Relaxed structures: Ti2SiGe

In Ti2SiGe, every Ge atom was replaced by C, Sn or Pb. Each began in the structure of Ti2SiGe, and the atoms and the lattice relaxed within its symmetry.

Ti2SiPb (P-6m2), relaxed in PBEsol (Quantum ESPRESSO):
{"group": "P-6m2", "cell": {"a": 3.472, "c": 7.359}, "sites": [["Pb", "1c", "1/3", "2/3", 0], ["Si", "1b", 0, 0, 0.5], ["Ti", "2i", "2/3", "1/3", 0.2971]]}

Ti2SiPb (P-6m2), held on the lattice of Ti2SiGe, relaxed in PBEsol (Quantum ESPRESSO):
{"group": "P-6m2", "cell": {"a": 3.476, "c": 6.464}, "sites": [["Pb", "1c", "1/3", "2/3", 0], ["Si", "1b", 0, 0, 0.5], ["Ti", "2i", "2/3", "1/3", 0.2858]]}
